Orthorhombic CsRb4I2Cl3 from first principles

This crystal was built from CsRb4I5 (Immm) by replacing 60% of the I by Cl in an ordered pattern.

Structure relaxed by HSE06 in our DFT code. Relaxed separately: r2SCAN (our DFT code) and the machine-learned potential PET-OMAD-S.

Computing times, on virtual CPUs of a shared AMD EPYC server
Method | k-points | One run
HSE06 (our DFT code) | 5×5×5 | 44 s on 8 CPUs
r2SCAN (our DFT code) | 5×5×5 | 2 min on 1 CPU
r2SCAN+D3(BJ)-ATM (our DFT code) | 5×5×5 | 2 min on 1 CPU
TASK (VASP) | 5×5×5 | not given
HSE12s (our DFT code) | 3×3×3 | 56 s on 2 CPUs
PET-OMAD-S | n/a | under 1 s on 1 CPU
One run is the wall time to compute the 10-atom cell from scratch, at fixed geometry with those k-points, plus any analysis of its bands, orbitals and charges, which differs between methods. Semilocal runs correct the energies, forces and stresses of HSE12s (our DFT code) for a coarse k-mesh, and a single run's time leaves them out.

Spin-orbit coupling is left out of the properties listed below, though the crystal holds I. The formation energy's elemental references include the I2 molecule.

The crystal is orthorhombic (Immm). Its primitive cell in POSCAR format:
CsRb4I2Cl3
1.0
-4.9627 0 0
0 7.1174 0
2.4814 -3.5587 -12.5342
Rb Cl I Cs
4 3 2 1
Direct
0.7825 0.7825 0.565
0.2175 0.2175 0.435
0.5992 0.5992 0.1984
0.4008 0.4008 0.8016
0 0.5 0
0.1964 0.6964 0.3927
0.8036 0.3036 0.6073
0.3875 0.8875 0.775
0.6125 0.1125 0.225
0 0 0

At 0 K, HSE06 finds no imaginary vibration at the zone centre, though PBEsol in our DFT code finds a vibration that is very soft or unstable. Its HSE06 energy of mixing from CsRb4I5 and CsRb4Cl5 in the Immm structure is +29 meV/atom.

Property | HSE06 | r2SCAN | PET-OMAD-S
Band gap (eV) | 4.97 | 4.52 | n/a
Formation energy (eV/atom) | −1.903 | −2.049 | −1.807
Volume per atom (Å³) | 44.27 | 43.36 | 41.57
Bulk modulus (GPa) | n/a | n/a | 12
Harmonic-mean electron mass (m_e) | n/a | 0.407 | n/a
Shear modulus (GPa) | n/a | n/a | 6

In HSE06 the gap is direct. TASK in the program VASP disagrees on the band gap, giving 7.16 eV.